Relaxed structures: Cd5S3Se2

The amount of In in Cd5S3Se2 was varied, by putting it in place of one Cd atom (site 1 of 5) in cells of 30 and 10 atoms. In each cell the atoms and the lattice relaxed.

Cd5S3Se2 (R3m), relaxed in revPBE+D3(BJ) (SIESTA):
{"group": "R3m", "cell": {"a": 4.18, "c": 51.407}, "sites": [["Cd", "3a", 0, 0, 0.0012], ["Cd", "3a", 0, 0, 0.2], ["Cd", "3a", 0, 0, 0.3986], ["Cd", "3a", 0, 0, 0.5974], ["Cd", "3a", 0, 0, 0.8024], ["S", "3a", 0, 0, 0.1509], ["S", "3a", 0, 0, 0.3497], ["S", "3a", 0, 0, 0.5485], ["Se", "3a", 0, 0, 0.7512], ["Se", "3a", 0, 0, 0.95]]}

In substituting for Cd (site 1 of 5) in Cd5S3Se2 (R3m), 6.67% In, spin-polarized, relaxed in PBEsol (VASP):
30
Lattice="6.3225 -3.6503 -0.0001 -0.0005 -7.3014 -0.0001 2.1077 -1.2169 -17.1776" pbc="T T T"
Se 6.322 -8.518 -14.59
Se 4.215 -4.867 -14.59
Se 2.108 -1.217 -14.568
Cd 2.107 -6.06 -13.594
Cd 6.302 -6.096 -13.594
Cd 4.236 -2.446 -13.593
S 2.107 -6.087 -11.083
S 6.325 -6.083 -11.083
S 4.214 -2.433 -11.082
Cd 4.217 -7.3 -10.302
Cd 2.108 -3.653 -10.302
Cd 6.321 -3.65 -10.301
S 4.214 -7.301 -7.768
S 2.107 -3.65 -7.768
S 6.322 -3.65 -7.767
Cd 6.322 -8.517 -7.008
Cd 4.214 -4.867 -7.008
Cd 2.107 -1.217 -7.009
Se 6.322 -8.516 -4.352
Se 4.213 -4.868 -4.352
Se 2.109 -1.218 -4.353
Cd 2.105 -6.086 -3.415
Cd 6.323 -6.081 -3.415
Cd 4.217 -2.435 -3.414
S 2.114 -6.081 -0.855
S 6.323 -6.092 -0.856
S 4.207 -2.429 -0.855
In 6.322 -3.65 -0.052
Cd 4.216 -7.301 -0.044
Cd 2.107 -3.652 -0.044

In substituting for Cd (site 1 of 5) in Cd5S3Se2 (R3m), 6.67% In, spin-polarized, relaxed in revPBE+D3(BJ) (SIESTA):
30
Lattice="6.3088 -3.6424 -0.0013 -0.0002 -7.2852 -0.0007 2.1057 -1.2157 -17.1959" pbc="T T T"
Se 6.31 -8.501 -14.61
Se 4.208 -4.857 -14.609
Se 2.102 -1.214 -14.496
Cd 6.277 -6.092 -13.578
Cd 2.106 -6.032 -13.578
Cd 4.239 -2.447 -13.578
S 2.105 -6.062 -11.067
S 6.302 -6.077 -11.068
S 4.213 -2.432 -11.067
Cd 4.199 -7.29 -10.304
Cd 2.104 -3.635 -10.303
Cd 6.317 -3.647 -10.313
S 4.203 -7.286 -7.777
S 2.102 -3.639 -7.776
S 6.31 -3.643 -7.787
Cd 6.308 -8.501 -7.034
Cd 4.207 -4.855 -7.033
Cd 2.1 -1.212 -7.022
Se 6.312 -8.521 -4.391
Se 4.226 -4.849 -4.39
Se 2.089 -1.206 -4.381
Cd 2.128 -6.059 -3.427
Cd 6.311 -6.099 -3.427
Cd 4.19 -2.419 -3.427
S 6.31 -6.143 -0.897
S 2.166 -6.036 -0.897
S 4.146 -2.393 -0.897
Cd 4.207 -7.286 -0.053
Cd 2.104 -3.643 -0.052
In 6.31 -3.643 -0.036

In substituting for Cd (site 1 of 5) in Cd5S3Se2 (R3m), 20% In, relaxed in PBEsol (VASP):
10
Lattice="-2.1302 3.6896 0 2.1302 3.6896 0 -2.1302 -1.2299 -17.2085" pbc="T T T"
Se 0 2.46 -14.549
Cd -2.13 1.23 -13.574
S -2.13 1.23 -11.053
Cd -2.13 3.69 -10.308
S -2.13 3.69 -7.771
Cd 0 2.46 -7.042
Se 0 2.46 -4.387
Cd 0 4.919 -3.479
S 0 4.919 -0.908
In -2.13 3.69 -0.065

In substituting for Cd (site 1 of 5) in Cd5S3Se2 (R3m), 20% In, relaxed in revPBE+D3(BJ) (SIESTA):
10
Lattice="-2.1311 3.6911 0 2.1311 3.6911 0 -2.1311 -1.2304 -17.2323" pbc="T T T"
Se 0 2.461 -14.52
Cd -2.131 1.23 -13.54
S -2.131 1.23 -11.023
Cd -2.131 3.691 -10.314
S -2.131 3.691 -7.78
Cd 0 2.461 -7.087
Se 0 2.461 -4.432
Cd 0 4.922 -3.53
S 0 4.922 -0.965
In -2.131 3.691 -0.047
